Relaxed structures: Ga6AlAs7

The amount of Hg in Ga6AlAs7 was varied, by putting it in place of one Ga atom (site 3 of 3) in cells of 28 and 14 atoms. In each cell the atoms and the lattice relaxed.

Ga6AlAs7 (I-4m2), relaxed in r2SCAN+SOC:
{"group": "I-4m2", "cell": {"a": 4.012, "c": 39.605}, "sites": [["Al", "2a", 0, 0, 0], ["As", "2c", 0, 0.5, 0.25], ["As", "4f", 0, 0.5, 0.1072], ["As", "4f", 0, 0.5, 0.5357], ["As", "4f", 0, 0.5, 0.6786], ["Ga", "4e", 0, 0, 0.1429], ["Ga", "4e", 0, 0, 0.2857], ["Ga", "4e", 0, 0, 0.4285]]}

Ga6AlAs7 (I-4m2), relaxed in HSE06:
{"group": "I-4m2", "cell": {"a": 4.022, "c": 39.717}, "sites": [["Al", "2a", 0, 0, 0], ["As", "2c", 0, 0.5, 0.25], ["As", "4f", 0, 0.5, 0.1072], ["As", "4f", 0, 0.5, 0.5356], ["As", "4f", 0, 0.5, 0.6786], ["Ga", "4e", 0, 0, 0.1429], ["Ga", "4e", 0, 0, 0.2857], ["Ga", "4e", 0, 0, 0.4286]]}

Hg substituting for Ga (site 3 of 3) in Ga6AlAs7 (I-4m2), 8.33% Hg, relaxed in r2SCAN:
28
Lattice="-4.007 4.0067 0 -4.0068 -4.0065 0 2.0034 2.0033 20.1461" pbc="T T T"
Al -4.007 0 0.023
Al 0 0 0.018
As -4.003 -2.006 1.438
As -4.01 2.006 1.438
Ga -2.003 -2.003 2.864
Ga -2.003 2.003 2.858
As -5.999 -0.001 4.278
As -2.014 0.001 4.278
Ga -4.007 0 5.723
Ga 0 0 5.672
As -4.006 -2.03 7.114
As -4.007 2.031 7.114
Ga -2.003 -2.003 8.549
Ga -2.003 2.003 8.548
As -5.922 0 9.955
As -2.092 0 9.955
Ga -4.007 0 11.511
Hg 0 0 11.512
As -4.007 1.915 13.068
As 0 2.092 13.068
Ga -2.003 -2.003 14.474
Ga -2.003 2.003 14.475
As -1.976 0 15.908
As -2.031 4.007 15.908
Ga -4.007 0 17.298
Ga 0 0 17.35
As -4.006 1.991 18.751
As -0.001 2.016 18.751

Hg substituting for Ga (site 3 of 3) in Ga6AlAs7 (I-4m2), 8.33% Hg, relaxed in PBEsol:
28
Lattice="-3.9997 3.9993 0 -3.9993 -3.9988 0 1.9996 1.9994 20.1226" pbc="T T T"
Al -4 0 0.023
Al 0 0 0.017
As -3.995 -2.003 1.441
As -4.004 2.003 1.441
Ga -2 -1.999 2.864
Ga -2 2 2.857
As -5.987 -0.001 4.276
As -2.012 0.002 4.276
Ga -4 0 5.722
Ga 0 0 5.667
As -3.999 -2.027 7.11
As -4 2.028 7.11
Ga -2 -1.999 8.544
Ga -2 2 8.542
As -5.918 0 9.951
As -2.081 0.001 9.951
Ga -4 0 11.499
Hg 0 0 11.495
As -3.999 1.92 13.044
As -0.001 2.079 13.044
Ga -2 -1.999 14.452
Ga -2 2 14.454
As -1.971 -0.001 15.884
As -2.028 4 15.884
Ga -4 0 17.271
Ga 0 0 17.328
As -3.998 1.986 18.723
As -0.002 2.014 18.723

Hg substituting for Ga (site 3 of 3) in Ga6AlAs7 (I-4m2), 8.33% Hg, relaxed in r2SCAN+SOC:
28
Lattice="-4.009 4.0087 0 -4.0089 -4.0086 0 2.0045 2.0043 20.1036" pbc="T T T"
Al -4.009 0 0.021
Al 0 0 0.016
As -4.006 -2.007 1.435
As -4.012 2.007 1.435
Ga -2.004 -2.004 2.86
Ga -2.005 2.004 2.855
As -6.003 -0.001 4.273
As -2.015 0.001 4.273
Ga -4.009 0 5.716
Ga 0 0 5.669
As -4.009 -2.029 7.107
As -4.009 2.03 7.107
Ga -2.004 -2.004 8.541
Ga -2.005 2.004 8.54
As -5.932 0 9.944
As -2.086 0 9.944
Ga -4.009 0 11.486
Hg 0 0 11.488
As -4.009 1.921 13.03
As 0 2.087 13.03
Ga -2.004 -2.004 14.434
Ga -2.005 2.004 14.434
As -1.979 0 15.866
As -2.03 4.009 15.866
Ga -4.009 0 17.257
Ga 0 0 17.305
As -4.008 1.993 18.707
As -0.001 2.016 18.707

Hg substituting for Ga (site 3 of 3) in Ga6AlAs7 (I-4m2), 8.33% Hg, relaxed in HSE06:
28
Lattice="-4.0156 4.0154 0 -4.0156 -4.0154 0 2.0078 2.0077 20.2015" pbc="T T T"
Al -4.016 0 0.023
Al 0 0 0.019
As -4.012 -2.01 1.439
As -4.019 2.01 1.439
Ga -2.008 -2.008 2.868
Ga -2.008 2.008 2.863
As -6.013 -0.001 4.287
As -2.018 0.001 4.287
Ga -4.016 0 5.735
Ga 0 0 5.687
As -4.015 -2.034 7.132
As -4.016 2.034 7.132
Ga -2.008 -2.008 8.572
Ga -2.008 2.008 8.571
As -5.938 0 9.983
As -2.093 0 9.983
Ga -4.016 0 11.543
Hg 0 0 11.544
As -4.016 1.922 13.105
As 0 2.093 13.105
Ga -2.008 -2.008 14.516
Ga -2.008 2.008 14.517
As -1.982 0 15.955
As -2.034 4.016 15.955
Ga -4.016 0 17.351
Ga 0 0 17.401
As -4.015 1.996 18.805
As -0.001 2.019 18.805

Hg substituting for Ga (site 3 of 3) in Ga6AlAs7 (I-4m2), 16.7% Hg, relaxed in r2SCAN:
14
Lattice="0 -4.0083 0 -4.0082 0 0 2.0041 -2.0041 -20.4175" pbc="T T T"
Al -2.004 -2.004 -20.376
As -2.004 -4.008 -18.959
Ga 0 -4.008 -17.537
As 0 -2.004 -16.123
Ga -2.004 -2.004 -14.705
As -2.004 -4.008 -13.298
Ga 0 -4.008 -11.865
As 0 -2.004 -10.469
Hg -2.004 -2.004 -8.751
As -2.004 -4.008 -7.035
Ga 0 -4.008 -5.638
As 0 -2.004 -4.205
Ga -2.004 -2.004 -2.797
As -2.004 -4.008 -1.372

Hg substituting for Ga (site 3 of 3) in Ga6AlAs7 (I-4m2), 16.7% Hg, relaxed in PBEsol:
14
Lattice="0 -4.0028 0 -4.0029 0 0 2.0014 -2.0014 -20.3428" pbc="T T T"
Al -2.001 -2.001 -20.305
As -2.001 -4.003 -18.886
Ga 0 -4.003 -17.468
As 0 -2.001 -16.056
Ga -2.001 -2.001 -14.641
As -2.001 -4.003 -13.236
Ga 0 -4.003 -11.807
As 0 -2.001 -10.409
Hg -2.001 -2.001 -8.72
As -2.001 -4.003 -7.031
Ga 0 -4.003 -5.632
As 0 -2.001 -4.204
Ga -2.001 -2.001 -2.798
As -2.001 -4.003 -1.378

Hg substituting for Ga (site 3 of 3) in Ga6AlAs7 (I-4m2), 16.7% Hg, relaxed in r2SCAN+SOC:
14
Lattice="0 -4.0077 0 -4.0077 0 0 2.0039 -2.0038 -20.3796" pbc="T T T"
Al -2.004 -2.004 -20.341
As -2.004 -4.008 -18.924
Ga 0 -4.008 -17.502
As 0 -2.004 -16.088
Ga -2.004 -2.004 -14.67
As -2.004 -4.008 -13.263
Ga 0 -4.008 -11.83
As 0 -2.004 -10.432
Hg -2.004 -2.004 -8.735
As -2.004 -4.008 -7.039
Ga 0 -4.008 -5.64
As 0 -2.004 -4.208
Ga -2.004 -2.004 -2.8
As -2.004 -4.008 -1.375

Hg substituting for Ga (site 3 of 3) in Ga6AlAs7 (I-4m2), 16.7% Hg, relaxed in HSE06:
14
Lattice="0 -4.0172 0 -4.0168 0 0 2.0084 -2.0086 -20.4688" pbc="T T T"
Al -2.008 -2.009 -20.427
As -2.008 -4.017 -19.01
Ga 0 -4.017 -17.585
As 0 -2.009 -16.166
Ga -2.008 -2.009 -14.745
As -2.008 -4.017 -13.332
Ga 0 -4.017 -11.897
As 0 -2.009 -10.495
Hg -2.008 -2.009 -8.772
As -2.008 -4.017 -7.052
Ga 0 -4.017 -5.648
As 0 -2.009 -4.214
Ga -2.008 -2.009 -2.801
As -2.008 -4.017 -1.374
